Relaxed structures: ZrO2

In ZrO2, one O atom in 16 was replaced by N, F or P. All runs used one cell of 24 atoms, in which the atoms and the lattice relaxed.

N substituting for O in ZrO2 (P42/nmc), 1 in 16, spin-polarized, relaxed in LDA:
24
Lattice="0 7.128 0 -7.1985 0 0 3.5993 -3.564 5.0741" pbc="T T T"
Zr 0 -0.001 0.017
Zr 0 3.565 0.017
O -3.599 5.346 0.961
O -3.599 1.782 1.062
O 0 1.782 1.087
O 0 5.346 1.075
O -5.383 0 1.485
O -1.815 0 1.485
O -5.383 3.564 1.485
O -1.815 3.564 1.485
Zr -5.401 5.346 2.529
Zr -1.797 5.346 2.529
Zr -5.366 1.782 2.564
Zr -1.832 1.782 2.564
N 0 1.782 3.548
O -3.599 -1.782 3.553
O 0 -1.782 3.584
O -3.599 1.782 3.638
O -1.825 -0.039 4.035
O 1.825 -0.039 4.035
O -1.825 3.603 4.035
O 1.825 3.603 4.035
Zr 0 -3.531 5.041
Zr 0 -0.033 5.041

F substituting for O in ZrO2 (P42/nmc), 1 in 16, relaxed in LDA:
24
Lattice="0 7.1719 0 -7.1318 0 0 3.5659 -3.5859 5.0727" pbc="T T T"
Zr -3.566 0.042 0.041
Zr -3.566 3.544 0.041
O -3.566 5.379 1.005
O -3.566 1.793 1.138
O 0 1.793 1.104
O 0 5.379 1.094
O -5.339 -0.003 1.456
O -1.792 -0.003 1.456
O -5.339 3.589 1.456
O -1.792 3.589 1.456
Zr -5.272 1.793 2.489
Zr -1.86 1.793 2.489
Zr -1.769 5.379 2.532
Zr 1.769 5.379 2.532
O -3.566 -1.793 3.606
O -3.566 1.793 3.632
F 0 1.793 3.589
O 0 -1.793 3.661
O -1.752 0.063 3.987
O 1.752 0.063 3.987
O -1.752 3.523 3.987
O 1.752 3.523 3.987
Zr -3.566 0.003 5.072
Zr -3.566 3.583 5.072

P substituting for O in ZrO2 (P42/nmc), 1 in 16, spin-polarized, relaxed in LDA:
24
Lattice="0 7.0377 0 -7.6011 0 0 3.8006 -3.5188 5.207" pbc="T T T"
Zr 0 0.005 0.002
Zr 0 3.514 0.002
O -3.801 5.278 0.847
O 0 1.759 1.019
O -3.801 1.759 1.068
O 0 5.278 1.118
O -5.56 -0.024 1.579
O -2.041 -0.024 1.579
O -5.56 3.543 1.579
O -2.041 3.543 1.579
Zr -5.378 1.759 2.539
Zr -2.223 1.759 2.539
Zr -1.881 -1.759 2.698
Zr 1.881 -1.759 2.698
P 0 1.759 3.296
O -3.801 -1.759 3.544
O 0 -1.759 3.677
O -3.801 1.759 3.78
O -1.971 -0.094 4.244
O 1.971 -0.094 4.244
O -1.971 3.613 4.244
O 1.971 3.613 4.244
Zr 0 -3.5 5.18
Zr 0 -0.019 5.18
